Relaxed structures: GeSbTe3

Sheets with different numbers of (001) layers were taken from layered GeSbTe3, stacked as in the bulk. Indices refer to the conventional cell of the ordered crystal (P21/m). Each sheet stands free in vacuum, and its atoms and in-plane lattice relaxed.

GeSbTe3 (P21/m), relaxed in r2SCAN+rVV10:
{"group": "P2_1/m", "cell": {"a": 7.09, "b": 4.103, "c": 10.636, "beta": 102.95}, "sites": [["Ge", "2e", 0.1566, 0.75, 0.2103], ["Sb", "2e", 0.3568, 0.75, 0.8235], ["Te", "2e", 0.0399, 0.25, 0.352], ["Te", "2e", 0.2333, 0.25, 0.0033], ["Te", "2e", 0.4675, 0.25, 0.647]]}

GeSbTe3 (P21/m), relaxed in rVV10:
{"group": "P2_1/m", "cell": {"a": 7.226, "b": 4.291, "c": 10.351, "beta": 100.27}, "sites": [["Ge", "2e", 0.1569, 0.75, 0.219], ["Sb", "2e", 0.3582, 0.75, 0.8173], ["Te", "2e", 0.0281, 0.25, 0.3638], ["Te", "2e", 0.2345, 0.25, 0.005], ["Te", "2e", 0.4755, 0.25, 0.6327]]}

A sheet of GeSbTe3 (P21/m), 1 layer, relaxed in r2SCAN+rVV10:
10
Lattice="7.0746 0 0 0 4.0709 0 0 0 20.484" pbc="T T F"
Te 4.146 1.018 6.578
Te 0.552 3.053 6.593
Ge 6.459 1.018 8.065
Sb 2.946 3.053 8.402
Te 5.436 3.053 10.207
Te 1.638 1.018 10.277
Sb 4.128 1.018 12.082
Ge 0.616 3.053 12.419
Te 6.522 1.018 13.891
Te 2.929 3.053 13.906

A sheet of GeSbTe3 (P21/m), 1 layer, relaxed in rVV10:
10
Lattice="7.2057 0 0 0 4.1674 0 0 0 20.484" pbc="T T F"
Te 4.201 1.042 6.483
Te 0.589 3.126 6.473
Ge 6.59 1.042 7.955
Sb 3 3.126 8.356
Te 5.54 3.126 10.221
Te 1.665 1.042 10.264
Sb 4.205 1.042 12.128
Ge 0.615 3.126 12.529
Te 6.617 1.042 14.011
Te 3.005 3.126 14.001

A sheet of GeSbTe3 (P21/m), 2 layers, relaxed in r2SCAN+rVV10:
20
Lattice="7.0943 0 0 0 4.0784 0 0 0 30.6817" pbc="T T F"
Te 4.494 1.02 6.475
Te 0.881 3.059 6.49
Ge 6.805 1.02 7.964
Sb 3.28 3.059 8.289
Te 5.773 3.059 10.094
Te 1.974 1.02 10.159
Sb 4.455 1.02 11.961
Ge 0.928 3.059 12.32
Te 6.851 1.02 13.789
Te 3.253 3.059 13.8
Te 2.038 1.02 16.881
Te 5.534 3.059 16.893
Ge 4.363 1.02 18.362
Sb 0.836 3.059 18.72
Te 3.317 3.059 20.523
Te 6.612 1.02 20.588
Sb 2.011 1.02 22.393
Ge 5.58 3.059 22.718
Te 4.41 1.02 24.191
Te 0.797 3.059 24.207

A sheet of GeSbTe3 (P21/m), 2 layers, relaxed in rVV10:
20
Lattice="7.2341 0 0 0 4.193 0 0 0 30.6817" pbc="T T F"
Te 4.557 1.048 6.393
Te 0.916 3.145 6.382
Ge 6.949 1.048 7.87
Sb 3.334 3.145 8.241
Te 5.882 3.145 10.122
Te 2.009 1.048 10.158
Sb 4.537 1.048 12.008
Ge 0.927 3.145 12.417
Te 6.967 1.048 13.906
Te 3.324 3.145 13.903
Te 2.072 1.048 16.779
Te 5.662 3.145 16.776
Ge 4.469 1.048 18.265
Sb 0.858 3.145 18.673
Te 3.386 3.145 20.524
Te 6.748 1.048 20.56
Sb 2.061 1.048 22.441
Ge 5.681 3.145 22.812
Te 4.48 1.048 24.299
Te 0.839 3.145 24.289
